Relaxed structures: TiWAl4

A uniaxial stress strained TiWAl4 along [001]. Positive strain is tensile. Indices refer to the conventional cell of the ordered crystal (Amm2). The atoms and the rest of the lattice relaxed, so that the only stress is the imposed one.

TiWAl4 (Amm2), -1% uniaxial strain along [001], relaxed in PBEsol (VASP):
{"group": "Amm2", "cell": {"a": 4.044, "b": 3.827, "c": 11.737}, "sites": [["Al", "2a", 0, 0, 0.4989], ["Al", "2b", 0.5, 0, 0.3287], ["Al", "2b", 0.5, 0, 0.6731], ["Al", "2b", 0.5, 0, 0.9963], ["Ti", "2a", 0, 0, 0.1603], ["W", "2a", 0, 0, 0.8428]]}

TiWAl4 (Amm2), +1% uniaxial strain along [001], relaxed in PBEsol (VASP):
{"group": "Amm2", "cell": {"a": 3.996, "b": 3.817, "c": 11.974}, "sites": [["Al", "2a", 0, 0, 0.499], ["Al", "2b", 0.5, 0, 0.3278], ["Al", "2b", 0.5, 0, 0.6732], ["Al", "2b", 0.5, 0, 0.9969], ["Ti", "2a", 0, 0, 0.1591], ["W", "2a", 0, 0, 0.844]]}

TiWAl4 (Amm2), +2% uniaxial strain along [001], relaxed in PBEsol (VASP):
{"group": "Amm2", "cell": {"a": 3.963, "b": 3.822, "c": 12.093}, "sites": [["Al", "2a", 0, 0, 0.4991], ["Al", "2b", 0.5, 0, 0.327], ["Al", "2b", 0.5, 0, 0.6734], ["Al", "2b", 0.5, 0, 0.9974], ["Ti", "2a", 0, 0, 0.1581], ["W", "2a", 0, 0, 0.845]]}

TiWAl4 (Amm2), +2% uniaxial strain along [001], other dimensions held, relaxed in PBEsol (VASP):
{"group": "Amm2", "cell": {"a": 4.023, "b": 3.819, "c": 12.093}, "sites": [["Al", "2a", 0, 0, 0.4988], ["Al", "2b", 0.5, 0, 0.3278], ["Al", "2b", 0.5, 0, 0.6734], ["Al", "2b", 0.5, 0, 0.9964], ["Ti", "2a", 0, 0, 0.1594], ["W", "2a", 0, 0, 0.8441]]}
